Relaxed structures: ErS

The crystal structure of ErS was changed from rocksalt to zinc blende, NiAs type or wurtzite. The composition was held, and the atoms and the lattice relaxed within each structure's symmetry.

ErS (F-43m), spin-polarized, relaxed in PBE (VASP):
{"group": "F-43m", "cell": {"a": 6.224}, "sites": [["Er", "4a", 0, 0, 0], ["S", "4d", 0.25, 0.25, 0.75]]}

ErS (P63/mmc), spin-polarized, relaxed in PBE (VASP):
{"group": "P6_3/mmc", "cell": {"a": 3.9, "c": 6.779}, "sites": [["Er", "2a", 0, 0, 0], ["S", "2c", "1/3", "2/3", 0.25]]}
